Relaxed structures from a DFT study of Si on Zr's site in ZrO2 (Pca21)

They can include metastable forms and reference structures, such as a clean host or a free molecule. Learned potentials proposed many of the starting structures, and made any amorphous part.

A periodic cell (O128SiZr63, charge -2), relaxed in r2SCAN:
192
Lattice="0 10.1442 10.1948 0 10.1442 -10.1948 -10.5722 10.1442 0" pbc="T T T"
O -3.854 15.034 -8.921
O -6.494 15.386 -8.927
O -1.386 10.262 -8.849
O -9.08 20.008 -8.846
O -1.944 13.056 -8.338
O -7.173 18.054 -8.34
Zr -0.175 9.014 -7.72
Zr -2.797 11.296 -7.688
Zr -5.447 14.027 -7.652
Zr -8.099 16.4 -7.654
O -4.074 15.028 -6.373
O -6.716 15.396 -6.367
O -9.374 20.118 -6.358
O -1.415 10.354 -6.337
O -8.674 22.504 -5.879
O -0.709 7.962 -5.828
O -3.352 12.325 -5.805
O -5.992 13.02 -5.823
O -0.706 13.031 -5.84
O -8.629 17.401 -5.808
O -3.364 17.413 -5.836
O -5.99 18.108 -5.802
Zr -2.468 8.955 -5.112
Zr -5.114 11.323 -5.109
Zr -7.766 14.02 -5.089
Zr -2.485 14.023 -5.109
Zr -10.417 16.415 -5.116
Zr -5.125 16.4 -5.103
Zr -7.778 19.111 -5.114
Zr -10.42 21.472 -5.104
O -1.215 5.266 -3.824
O -3.858 9.955 -3.83
O -6.506 10.322 -3.825
O -1.216 10.326 -3.809
O -9.143 15.035 -3.82
O -3.856 15.029 -3.827
O -6.503 15.405 -3.82
O -1.209 15.378 -3.819
O -9.149 20.105 -3.822
O -3.871 20.078 -3.827
O -6.512 20.483 -3.828
O -9.142 25.185 -3.813
O -1.907 18.041 -3.353
O -1.936 7.954 -3.274
O -4.575 12.326 -3.272
O -7.214 13.017 -3.264
O -1.932 13.014 -3.284
O -9.87 17.407 -3.278
O -4.588 17.4 -3.272
O -7.236 18.11 -3.275
O -9.865 22.484 -3.281
O -7.235 23.17 -3.289
Zr -0.145 3.901 -2.558
Zr -2.808 6.254 -2.557
Zr -5.446 8.967 -2.556
Zr -0.163 8.956 -2.555
Zr -2.801 11.321 -2.562
Zr -5.453 14.023 -2.557
Zr -0.161 14.036 -2.552
Zr -8.088 16.404 -2.563
Zr -2.799 16.407 -2.558
Zr -5.461 19.105 -2.558
Zr -8.098 21.476 -2.558
Zr -8.117 11.272 -2.531
O -1.643 20.242 -1.423
O -1.433 5.291 -1.276
O -4.043 9.944 -1.279
O -1.425 10.331 -1.275
O -6.626 10.395 -1.263
O -4.066 15.015 -1.273
O -9.324 15.054 -1.284
O -6.698 15.423 -1.277
O -1.432 15.395 -1.274
O -9.373 20.107 -1.281
O -4.174 20.142 -1.274
O -6.756 20.469 -1.278
O -9.361 25.147 -1.268
O -5.987 7.952 -0.752
O -3.365 17.405 -0.75
O -6 23.168 -0.751
O -3.353 7.26 -0.73
O -0.708 7.958 -0.724
O -8.662 12.346 -0.701
O -3.347 12.329 -0.732
O -0.717 13.018 -0.735
O -5.984 13.053 -0.713
O -8.651 17.418 -0.743
O -6.009 18.097 -0.723
O -0.68 18.075 -0.701
O -8.642 22.477 -0.724
O -3.31 22.468 -0.707
O -0.576 3.065 -0.594
O -8.582 27.445 -0.635
Zr -2.473 3.886 0.01
Zr -5.129 6.257 -0.011
Zr -7.774 8.975 -0.01
Zr -2.484 8.959 -0.014
Zr -5.114 11.328 -0.014
Si -10.259 11.828 -0.004
Zr -2.481 14.032 -0.007
Zr -7.744 14.064 0.001
Zr -10.411 16.394 -0.014
Zr -5.11 16.404 -0.016
Zr -7.783 19.104 -0.016
Zr -2.494 19.122 0.022
Zr -10.419 21.473 -0.014
Zr -5.154 21.478 -0.004
Zr -7.77 24.183 -0.013
Zr -10.401 26.542 0.021
O -1.215 5.289 1.294
O -3.859 9.957 1.269
O -6.485 10.323 1.274
O -1.225 10.333 1.263
O -3.863 15.018 1.275
O -9.141 15.055 1.275
O -6.503 15.413 1.278
O -1.211 15.359 1.279
O -9.16 20.101 1.257
O -3.948 20.077 1.264
O -6.537 20.484 1.268
O -9.141 25.138 1.293
O -9.834 12.407 1.659
O -4.565 7.263 1.809
O -1.941 7.961 1.815
O -4.574 12.334 1.835
O -7.204 13.018 1.803
O -1.936 13.011 1.824
O -9.862 17.42 1.803
O -4.584 17.396 1.823
O -1.906 18.005 1.805
O -7.232 18.104 1.818
O -9.872 22.467 1.821
O -4.576 22.482 1.813
O -7.214 23.16 1.81
O -9.868 27.521 1.857
Zr -0.174 3.9 2.543
Zr -2.805 6.261 2.544
Zr -5.451 8.951 2.543
Zr -0.166 8.965 2.522
Zr -8.115 11.297 2.502
Zr -2.81 11.322 2.542
Zr -5.46 14.026 2.543
Zr -8.102 16.411 2.55
Zr -2.805 16.382 2.548
Zr -5.459 19.104 2.525
Zr -8.098 21.469 2.529
Zr -0.16 14.022 2.555
O -1.438 5.269 3.838
O -4.073 9.962 3.821
O -6.727 10.331 3.812
O -1.422 10.33 3.808
O -4.085 15.013 3.839
O -9.377 15.054 3.832
O -6.73 15.399 3.823
O -1.434 15.392 3.831
O -9.354 20.102 3.789
O -4.058 20.089 3.813
O -6.706 20.478 3.818
O -9.366 25.17 3.838
O -0.706 7.952 4.333
O -8.639 22.488 4.348
O -3.348 12.327 4.386
O -6.009 13.022 4.372
O -0.716 13.027 4.384
O -8.646 17.417 4.371
O -3.35 17.398 4.377
O -5.995 18.092 4.355
Zr -2.465 8.956 5.094
Zr -5.132 11.326 5.084
Zr -7.787 14.034 5.085
Zr -2.48 14.024 5.111
Zr -10.422 16.426 5.124
Zr -5.13 16.401 5.092
Zr -7.767 19.111 5.086
Zr -10.409 21.461 5.079
O -1.214 10.345 6.344
O -9.153 20.146 6.301
O -3.861 15.029 6.377
O -6.502 15.401 6.367
O -4.596 12.336 6.904
O -9.864 17.42 6.946
O -4.577 17.409 6.914
O -7.209 18.087 6.893
O -9.858 22.496 6.919
O -1.929 13.039 6.97
Zr -2.819 11.302 7.639
Zr -5.452 14.036 7.628
Zr -0.158 9.016 7.727
Zr -8.101 16.422 7.663
O -9.071 19.819 8.748
O -4.074 15.027 8.92
O -6.704 15.392 8.912

A periodic cell (O128SiZr63, charge -1, atomic moments summing to 0.6 μB), relaxed in r2SCAN:
192
Lattice="0 10.1442 10.1948 0 10.1442 -10.1948 -10.5722 10.1442 0" pbc="T T T"
O -1.32 10.337 -8.899
O -3.86 15.037 -8.921
O -6.497 15.399 -8.923
O -9.095 20.084 -8.877
O -1.953 13.081 -8.318
O -7.194 18.084 -8.343
Zr -0.168 9.037 -7.728
Zr -2.789 11.31 -7.69
Zr -8.096 16.412 -7.651
Zr -5.45 14.033 -7.648
O -1.41 10.357 -6.36
O -4.075 15.034 -6.372
O -6.717 15.402 -6.365
O -9.36 20.122 -6.368
O -8.671 22.515 -5.886
O -0.704 7.97 -5.832
O -3.35 12.329 -5.806
O -5.993 13.028 -5.814
O -0.705 13.04 -5.832
O -8.629 17.401 -5.803
O -3.363 17.417 -5.839
O -5.99 18.109 -5.809
Zr -2.463 8.962 -5.117
Zr -5.11 11.327 -5.111
Zr -7.768 14.027 -5.09
Zr -2.49 14.026 -5.103
Zr -10.42 16.424 -5.114
Zr -5.126 16.402 -5.102
Zr -7.774 19.107 -5.108
Zr -10.413 21.477 -5.107
O -1.208 5.264 -3.816
O -3.858 9.957 -3.831
O -6.509 10.332 -3.823
O -1.216 10.331 -3.821
O -9.153 15.025 -3.813
O -3.859 15.032 -3.823
O -6.506 15.405 -3.818
O -1.21 15.385 -3.818
O -9.148 20.108 -3.827
O -3.863 20.087 -3.828
O -6.507 20.481 -3.828
O -9.138 25.187 -3.81
O -1.932 7.949 -3.28
O -4.579 12.33 -3.27
O -1.934 13.018 -3.28
O -9.866 17.406 -3.272
O -4.588 17.404 -3.272
O -7.233 18.105 -3.274
O -1.914 18.055 -3.346
O -9.862 22.487 -3.286
O -7.229 23.17 -3.293
O -7.231 13.029 -3.242
Zr -0.142 3.894 -2.568
Zr -5.442 8.964 -2.557
Zr -0.165 8.96 -2.561
Zr -8.11 11.268 -2.551
Zr -2.803 11.324 -2.562
Zr -5.455 14.027 -2.556
Zr -0.16 14.038 -2.55
Zr -8.091 16.404 -2.563
Zr -2.798 16.411 -2.556
Zr -5.454 19.109 -2.558
Zr -8.095 21.478 -2.559
Zr -2.796 6.25 -2.544
O -1.561 20.328 -1.396
O -1.42 5.22 -1.263
O -4.047 9.948 -1.279
O -1.424 10.328 -1.281
O -6.65 10.385 -1.267
O -9.331 15.018 -1.269
O -4.07 15.021 -1.267
O -6.696 15.431 -1.274
O -1.431 15.4 -1.271
O -9.368 20.102 -1.282
O -4.138 20.138 -1.28
O -6.743 20.475 -1.279
O -9.36 25.16 -1.265
O -3.343 7.254 -0.725
O -0.714 7.942 -0.738
O -5.987 7.962 -0.745
O -3.356 12.337 -0.733
O -6.016 13.041 -0.713
O -0.718 13.021 -0.733
O -8.644 17.405 -0.736
O -3.359 17.42 -0.747
O -6.005 18.106 -0.723
O -0.694 18.081 -0.716
O -8.642 22.481 -0.729
O -3.326 22.477 -0.713
O -6.003 23.171 -0.747
O -8.592 27.483 -0.661
O -0.612 2.913 -0.591
O -8.707 12.314 -0.64
Zr -2.493 3.876 0.028
Zr -5.133 6.262 -0.015
Zr -7.788 8.992 -0.016
Zr -2.482 8.962 -0.016
Zr -5.113 11.327 -0.015
Zr -2.481 14.038 -0.004
Zr -7.724 14.086 0.011
Zr -10.405 16.397 -0.012
Zr -5.1 16.419 -0.014
Zr -7.778 19.107 -0.016
Zr -2.469 19.15 0
Zr -10.414 21.477 -0.015
Zr -5.148 21.48 -0.008
Zr -7.771 24.186 -0.009
Zr -10.401 26.552 0.014
Si -10.192 11.901 0.104
O -1.215 5.293 1.292
O -3.858 9.962 1.266
O -6.482 10.332 1.278
O -1.222 10.336 1.258
O -9.145 15.046 1.285
O -3.857 15.033 1.28
O -6.505 15.412 1.272
O -1.212 15.389 1.283
O -9.154 20.108 1.257
O -3.918 20.091 1.262
O -6.527 20.484 1.266
O -9.141 25.16 1.293
O -9.879 12.396 1.691
O -4.571 7.267 1.809
O -1.94 7.966 1.814
O -4.579 12.342 1.826
O -7.224 13.03 1.813
O -1.934 13.024 1.826
O -9.863 17.421 1.801
O -4.582 17.401 1.828
O -7.228 18.107 1.82
O -1.916 18.07 1.815
O -9.87 22.477 1.82
O -4.574 22.489 1.81
O -7.215 23.169 1.814
O -9.861 27.555 1.839
Zr -2.812 6.271 2.542
Zr -5.447 8.953 2.541
Zr -0.164 8.971 2.52
Zr -8.075 11.298 2.527
Zr -2.808 11.33 2.537
Zr -5.451 14.035 2.548
Zr -2.797 16.407 2.545
Zr -5.449 19.113 2.526
Zr -8.095 21.475 2.528
Zr -0.188 3.947 2.573
Zr -0.158 14.034 2.552
Zr -8.1 16.42 2.554
O -1.438 5.275 3.836
O -4.07 9.97 3.818
O -6.718 10.334 3.818
O -1.419 10.339 3.801
O -4.079 15.025 3.837
O -9.377 15.066 3.841
O -6.725 15.407 3.823
O -1.434 15.403 3.833
O -9.351 20.108 3.789
O -4.052 20.097 3.81
O -6.7 20.486 3.814
O -9.366 25.181 3.838
O -0.705 7.96 4.334
O -3.345 12.337 4.378
O -6.006 13.025 4.367
O -0.709 13.038 4.387
O -8.641 17.425 4.371
O -3.347 17.406 4.376
O -5.988 18.1 4.361
O -8.636 22.49 4.354
Zr -2.467 8.963 5.085
Zr -5.122 11.333 5.09
Zr -7.78 14.042 5.089
Zr -2.478 14.033 5.106
Zr -10.42 16.437 5.132
Zr -5.122 16.408 5.097
Zr -7.759 19.117 5.078
Zr -10.408 21.468 5.071
O -1.213 10.345 6.334
O -9.147 20.14 6.303
O -3.85 15.035 6.381
O -6.497 15.405 6.369
O -4.586 12.343 6.904
O -9.857 17.42 6.942
O -4.569 17.405 6.926
O -7.209 18.099 6.9
O -9.857 22.479 6.933
O -1.919 13.04 6.963
Zr -2.802 11.308 7.636
Zr -5.448 14.037 7.632
Zr -0.155 9.017 7.701
Zr -8.093 16.422 7.659
O -9.155 19.919 8.793
O -4.074 15.029 8.924
O -6.707 15.397 8.917

A periodic cell (O128SiZr63, charge +1, atomic moments summing to 0.9 μB), relaxed in r2SCAN:
192
Lattice="0 10.1442 10.1948 0 10.1442 -10.1948 -10.5722 10.1442 0" pbc="T T T"
O -0.932 10.398 -9.189
O -3.853 15.041 -8.91
O -6.497 15.406 -8.905
O -7.214 18.109 -8.369
O -1.923 13.05 -8.35
Zr -0.122 9.004 -7.725
Zr -2.8 11.373 -7.648
Zr -5.458 14.037 -7.628
Zr -8.086 16.392 -7.64
O -1.402 10.34 -6.469
O -4.073 15.033 -6.365
O -6.724 15.392 -6.355
O -9.325 20.1 -6.403
O -0.697 7.971 -5.863
O -3.361 12.332 -5.839
O -6.002 13.022 -5.806
O -0.71 13.007 -5.837
O -8.639 17.403 -5.828
O -3.363 17.416 -5.843
O -5.995 18.088 -5.828
O -8.652 22.503 -5.85
Zr -2.467 8.97 -5.143
Zr -5.135 11.313 -5.093
Zr -7.78 14.017 -5.086
Zr -2.481 14.03 -5.103
Zr -10.421 16.428 -5.112
Zr -5.125 16.396 -5.09
Zr -7.761 19.095 -5.106
Zr -10.4 21.459 -5.125
O -1.226 10.32 -3.87
O -1.198 5.257 -3.805
O -3.863 9.942 -3.829
O -6.513 10.338 -3.796
O -9.16 15.022 -3.813
O -3.857 15.023 -3.817
O -6.507 15.381 -3.813
O -1.212 15.37 -3.821
O -9.151 20.091 -3.838
O -3.86 20.085 -3.824
O -6.505 20.471 -3.813
O -9.147 25.163 -3.819
O -1.907 18.047 -3.354
O -1.931 7.926 -3.321
O -4.588 12.329 -3.279
O -1.94 13.004 -3.286
O -9.858 17.401 -3.28
O -4.582 17.399 -3.276
O -7.226 18.082 -3.285
O -9.871 22.462 -3.293
O -7.225 23.165 -3.283
O -7.259 13.015 -3.227
Zr -0.126 3.877 -2.603
Zr -5.457 8.948 -2.557
Zr -0.175 8.951 -2.579
Zr -2.818 11.32 -2.563
Zr -0.165 14.011 -2.556
Zr -8.09 16.399 -2.554
Zr -2.796 16.402 -2.565
Zr -8.097 21.465 -2.56
Zr -2.784 6.238 -2.53
Zr -8.152 11.327 -2.493
Zr -5.46 14.019 -2.548
Zr -5.453 19.104 -2.548
O -1.664 20.234 -1.46
O -4.101 9.955 -1.27
O -1.445 10.3 -1.298
O -9.36 14.972 -1.254
O -4.089 15.01 -1.26
O -6.711 15.403 -1.265
O -1.442 15.376 -1.273
O -9.383 20.083 -1.273
O -4.171 20.14 -1.26
O -6.763 20.467 -1.26
O -9.359 25.177 -1.272
O -1.41 5.054 -1.246
O -6.798 10.297 -1.245
O -0.74 7.878 -0.787
O -3.368 17.419 -0.764
O -8.662 27.61 -0.79
O -3.336 7.235 -0.726
O -5.988 7.954 -0.718
O -3.374 12.338 -0.738
O -6.079 12.975 -0.737
O -0.722 13.008 -0.732
O -8.642 17.38 -0.729
O -0.735 18.031 -0.745
O -6.015 18.085 -0.733
O -8.641 22.485 -0.739
O -3.249 22.474 -0.72
O -5.976 23.172 -0.736
O -0.44 2.379 -0.63
O -8.764 12.301 -0.531
Zr -5.13 6.255 -0.008
Zr -7.759 8.924 0.032
Zr -2.483 8.95 -0.014
Zr -5.125 11.321 0.008
Zr -2.49 14.028 -0.003
Zr -7.751 14.077 0.03
Zr -10.404 16.382 0.003
Zr -5.113 16.408 -0.015
Zr -7.772 19.088 -0.001
Zr -2.487 19.104 -0.026
Zr -10.407 21.471 -0.012
Zr -5.134 21.478 0.006
Zr -7.766 24.175 -0.008
Zr -10.413 26.533 -0.019
Zr -2.536 3.884 0.078
Si -10.113 11.281 0.271
O -9.073 10.105 1.228
O -1.194 5.242 1.287
O -3.834 9.961 1.275
O -6.457 10.33 1.306
O -1.205 10.321 1.251
O -9.136 15.028 1.3
O -3.84 15.056 1.288
O -6.491 15.407 1.276
O -1.205 15.429 1.287
O -9.127 20.11 1.284
O -3.787 20.154 1.279
O -6.468 20.466 1.282
O -9.134 25.181 1.282
O -4.565 7.266 1.81
O -1.915 7.945 1.793
O -9.879 12.286 1.755
O -4.565 12.356 1.803
O -1.924 13.034 1.82
O -7.21 13.053 1.837
O -9.846 17.419 1.791
O -4.539 17.442 1.793
O -7.205 18.097 1.832
O -1.901 18.172 1.836
O -9.857 22.482 1.817
O -4.556 22.523 1.803
O -7.207 23.159 1.811
O -9.809 27.61 1.763
Zr -0.15 8.966 2.533
Zr -2.792 11.335 2.538
Zr -0.155 14.033 2.545
Zr -2.781 16.434 2.543
Zr -8.082 21.475 2.548
Zr -0.134 3.866 2.555
Zr -2.786 6.272 2.563
Zr -5.413 8.954 2.557
Zr -8.014 11.363 2.585
Zr -5.421 14.052 2.556
Zr -8.088 16.416 2.566
Zr -5.43 19.105 2.553
O -1.427 5.244 3.828
O -4.057 9.973 3.821
O -6.691 10.329 3.846
O -1.412 10.334 3.796
O -9.359 15.041 3.838
O -4.057 15.049 3.835
O -6.699 15.412 3.829
O -1.428 15.409 3.836
O -4.06 20.11 3.821
O -6.706 20.476 3.835
O -9.362 25.186 3.829
O -9.347 20.093 3.854
O -0.716 7.938 4.313
O -3.347 12.345 4.37
O -6 13.016 4.355
O -0.705 13.028 4.37
O -8.635 17.414 4.376
O -3.355 17.423 4.356
O -5.987 18.106 4.376
O -8.634 22.481 4.352
Zr -2.461 8.961 5.085
Zr -5.118 11.328 5.102
Zr -7.762 14.048 5.095
Zr -2.474 14.033 5.101
Zr -10.423 16.417 5.114
Zr -5.114 16.411 5.107
Zr -7.765 19.112 5.113
Zr -10.41 21.471 5.084
O -1.197 10.329 6.327
O -3.839 15.034 6.388
O -6.497 15.398 6.37
O -9.133 20.085 6.461
O -4.58 12.347 6.911
O -1.89 13.018 6.936
O -9.864 17.41 6.912
O -4.558 17.393 6.942
O -7.193 18.077 6.9
O -9.834 22.497 6.875
Zr -2.805 11.315 7.62
Zr -5.45 14.036 7.638
Zr -8.108 16.402 7.622
Zr -0.188 8.991 7.703
O -4.082 15.022 8.939
O -6.726 15.41 8.928
O -9.606 20.305 9.081

A periodic cell (O128SiZr63, charge +3, atomic moments summing to 0.9 μB), relaxed in r2SCAN:
192
Lattice="0 10.1442 10.1948 0 10.1442 -10.1948 -10.5722 10.1442 0" pbc="T T T"
O -0.993 10.455 -9.155
O -3.866 15.03 -8.926
O -6.507 15.395 -8.92
O -9.005 20.031 -8.783
O -1.883 13.056 -8.41
O -7.153 18.045 -8.373
Zr -0.082 9.019 -7.706
Zr -2.798 11.395 -7.653
Zr -5.46 14.041 -7.648
Zr -8.094 16.381 -7.645
O -1.401 10.351 -6.481
O -4.075 15.042 -6.371
O -6.719 15.404 -6.362
O -9.34 20.111 -6.327
O -0.697 7.978 -5.863
O -3.368 12.349 -5.857
O -0.735 13.033 -5.865
O -8.654 22.495 -5.853
O -6.011 13.023 -5.84
O -8.641 17.403 -5.825
O -3.369 17.425 -5.83
O -5.995 18.094 -5.807
Zr -2.468 8.98 -5.15
Zr -5.128 11.329 -5.122
Zr -7.787 14.031 -5.12
Zr -2.503 14.032 -5.087
Zr -10.427 16.433 -5.117
Zr -5.135 16.397 -5.093
Zr -7.779 19.083 -5.072
Zr -10.412 21.49 -5.106
O -1.237 10.337 -3.868
O -1.22 5.266 -3.832
O -3.874 9.95 -3.835
O -6.522 10.337 -3.823
O -9.164 15.028 -3.818
O -3.882 15.019 -3.816
O -6.518 15.376 -3.809
O -1.236 15.398 -3.817
O -9.16 20.102 -3.804
O -3.87 20.105 -3.834
O -6.51 20.47 -3.811
O -9.153 25.186 -3.805
O -1.933 7.942 -3.321
O -4.603 12.34 -3.304
O -7.247 12.999 -3.311
O -1.95 13.017 -3.29
O -9.865 17.397 -3.259
O -4.579 17.404 -3.269
O -7.229 18.073 -3.265
O -1.921 18.105 -3.275
O -9.873 22.492 -3.294
O -7.224 23.166 -3.293
Zr -8.053 11.273 -2.663
Zr -0.149 3.892 -2.628
Zr -2.793 6.258 -2.551
Zr -5.463 8.928 -2.551
Zr -0.184 8.966 -2.573
Zr -2.838 11.325 -2.566
Zr -5.485 14.016 -2.556
Zr -8.097 16.389 -2.557
Zr -2.82 16.39 -2.573
Zr -5.459 19.105 -2.552
Zr -0.174 14.03 -2.541
Zr -8.102 21.473 -2.55
O -1.399 5.123 -1.268
O -4.132 9.978 -1.273
O -6.867 10.288 -1.26
O -1.465 10.317 -1.29
O -4.106 15.014 -1.27
O -6.696 15.41 -1.253
O -1.451 15.416 -1.269
O -9.381 20.083 -1.259
O -4.098 20.113 -1.281
O -6.74 20.471 -1.266
O -9.373 25.213 -1.263
O -9.616 10.428 -1.183
O -9.33 14.86 -1.228
O -0.714 2.561 -0.793
O -0.733 7.91 -0.758
O -3.459 12.386 -0.768
O -6.313 12.886 -0.81
O -3.355 22.508 -0.773
O -8.703 27.678 -0.815
O -3.343 7.253 -0.736
O -5.994 7.948 -0.729
O -0.753 13.018 -0.737
O -8.639 17.339 -0.71
O -3.358 17.401 -0.748
O -6.008 18.103 -0.726
O -0.717 18.145 -0.739
O -8.666 22.494 -0.746
O -6.008 23.169 -0.748
Si -0.306 0.998 -0.333
Zr -2.538 3.894 0.017
Zr -5.139 6.251 -0.016
Zr -2.496 8.959 -0.004
Zr -5.151 11.33 -0.003
Zr -2.506 14.043 -0.004
Zr -10.414 16.397 -0.016
Zr -5.116 16.419 -0.02
Zr -7.78 19.095 -0.004
Zr -2.526 19.069 -0.004
Zr -10.42 21.477 -0.008
Zr -5.138 21.48 -0.014
Zr -7.78 24.174 -0.008
Zr -10.427 26.563 -0.012
Zr -7.762 8.928 0.097
Zr -7.728 14.158 0.1
O -9.603 12.275 0.586
O -1.257 5.318 1.274
O -3.847 9.978 1.267
O -6.44 10.31 1.307
O -1.213 10.339 1.266
O -9.192 15.031 1.337
O -3.87 15.065 1.283
O -6.531 15.401 1.272
O -1.228 15.441 1.273
O -9.139 20.11 1.285
O -3.789 20.167 1.267
O -6.482 20.467 1.27
O -9.158 25.188 1.266
O -4.557 7.265 1.797
O -1.942 7.986 1.829
O -4.583 12.368 1.771
O -7.229 13.002 1.786
O -1.942 13.044 1.809
O -9.88 17.418 1.804
O -4.546 17.458 1.773
O -7.22 18.099 1.828
O -1.907 18.187 1.806
O -9.867 22.491 1.815
O -4.555 22.521 1.787
O -7.221 23.165 1.809
O -9.834 27.575 1.789
O -9.839 12.347 1.966
Zr -2.83 6.295 2.539
Zr -0.164 8.979 2.541
Zr -2.801 11.342 2.531
Zr -0.169 14.046 2.528
Zr -2.793 16.445 2.535
Zr -5.435 19.122 2.541
Zr -8.096 21.481 2.543
Zr -0.237 4.049 2.605
Zr -5.402 8.935 2.567
Zr -7.989 11.264 2.602
Zr -5.438 14.03 2.573
Zr -8.117 16.444 2.584
O -1.445 5.287 3.835
O -4.056 9.976 3.82
O -1.426 10.354 3.819
O -4.074 15.056 3.82
O -6.727 15.4 3.82
O -1.436 15.419 3.815
O -9.362 20.108 3.847
O -4.059 20.124 3.805
O -6.707 20.48 3.82
O -9.368 25.179 3.821
O -6.689 10.3 3.854
O -9.385 15.065 3.867
O -3.374 12.36 4.346
O -6.021 13.004 4.335
O -3.362 17.43 4.347
O -6 18.099 4.345
O -0.72 7.967 4.365
O -0.714 13.038 4.365
O -8.658 17.424 4.369
O -8.647 22.469 4.372
Zr -2.477 8.973 5.08
Zr -5.129 11.325 5.092
Zr -7.784 14.04 5.101
Zr -2.492 14.053 5.071
Zr -10.433 16.431 5.129
Zr -5.128 16.41 5.096
Zr -7.759 19.099 5.068
Zr -10.43 21.491 5.086
O -1.213 10.335 6.377
O -3.852 15.037 6.373
O -6.504 15.401 6.369
O -9.142 20.055 6.422
O -4.582 12.355 6.889
O -1.905 13.016 6.891
O -9.875 17.421 6.912
O -4.569 17.398 6.926
O -7.204 18.08 6.872
O -9.811 22.491 6.919
Zr -0.183 8.949 7.638
Zr -2.857 11.357 7.586
Zr -5.463 14.046 7.636
Zr -8.096 16.41 7.633
O -1.512 10.34 8.899
O -4.083 15.038 8.92
O -6.736 15.415 8.923

A periodic cell (O64SiZr31), relaxed in r2SCAN:
96
Lattice="10.5722 0 0 5.2861 -10.1442 0 5.2861 0 -10.1948" pbc="T T T"
Zr 15.973 -8.925 -10.161
Zr 18.646 -6.321 -10.152
Zr 13.356 -6.231 -10.183
Zr 10.711 -3.873 -10.167
Zr 16.014 -3.89 -10.183
Zr 13.322 -1.203 -10.182
Si 10.632 -8.829 -10.061
Zr 8.075 -1.218 -10.107
O 20.12 -9.826 -9.151
O 14.695 -9.997 -8.894
O 17.32 -5.264 -8.901
O 12.032 -5.24 -8.87
O 9.409 -4.931 -8.883
O 14.669 -4.854 -8.866
O 12.062 -0.137 -8.868
O 6.827 -0.29 -8.773
O 11.312 -7.998 -8.719
O 16.596 -7.907 -8.391
O 8.676 -7.262 -8.354
O 13.956 -7.307 -8.441
O 6.045 -2.88 -8.378
O 11.364 -2.826 -8.415
O 8.736 -2.279 -8.406
O 13.972 -2.12 -8.353
Zr 5.178 -1.16 -7.69
Zr 13.077 -8.982 -7.648
Zr 18.356 -8.916 -7.625
Zr 10.464 -6.279 -7.642
Zr 15.691 -6.249 -7.626
Zr 7.787 -3.911 -7.615
Zr 13.083 -3.848 -7.612
Zr 10.451 -1.192 -7.615
O 9.15 -9.972 -6.44
O 14.413 -9.981 -6.371
O 9.156 -4.921 -6.358
O 6.483 -5.256 -6.342
O 11.775 -5.219 -6.347
O 14.413 -4.898 -6.321
O 6.484 -0.161 -6.321
O 11.791 -0.189 -6.306
O 12.435 -7.875 -5.968
O 7.204 -7.943 -5.86
O 9.848 -7.308 -5.9
O 15.102 -7.311 -5.874
O 9.859 -2.208 -5.853
O 7.227 -2.883 -5.828
O 12.499 -2.851 -5.825
O 4.579 -2.196 -5.846
Zr 10.713 -8.965 -5.086
Zr 15.999 -8.969 -5.092
Zr 8.09 -6.266 -5.094
Zr 13.375 -6.268 -5.071
Zr 5.434 -3.873 -5.066
Zr 8.089 -1.191 -5.067
Zr 13.386 -1.172 -5.079
Zr 10.733 -3.86 -5.05
O 9.356 -9.975 -3.832
O 14.657 -9.962 -3.833
O 6.735 -5.266 -3.782
O 12.024 -5.246 -3.799
O 9.365 -4.911 -3.81
O 14.688 -4.927 -3.767
O 6.713 -0.184 -3.79
O 11.999 -0.219 -3.67
O 6 -7.907 -3.394
O 8.68 -7.313 -3.356
O 11.297 -7.906 -3.348
O 13.945 -7.293 -3.285
O 6.018 -2.846 -3.296
O 3.37 -2.25 -3.329
O 8.69 -2.232 -3.319
O 11.279 -2.877 -3.244
Zr 13.019 -8.958 -2.537
Zr 7.696 -8.881 -2.492
Zr 5.168 -6.316 -2.493
Zr 10.408 -6.253 -2.546
Zr 7.763 -3.873 -2.546
Zr 13.054 -3.898 -2.528
Zr 5.079 -1.19 -2.541
Zr 10.37 -1.139 -2.445
O 8.837 -0.073 -1.428
O 9.117 -4.886 -1.254
O 8.944 -10.018 -1.249
O 6.434 -5.179 -1.242
O 11.763 -5.244 -1.247
O 3.821 -5.023 -1.221
O 6.303 -0.143 -1.226
O 6.103 -9.9 -0.999
O 7.181 -7.685 -0.948
O 9.839 -7.285 -0.778
O 1.876 -2.791 -0.788
O 7.188 -2.848 -0.759
O 4.518 -2.261 -0.772
O 12.461 -7.941 -0.745
O 4.56 -7.588 -0.684
O 9.846 -2.224 -0.689
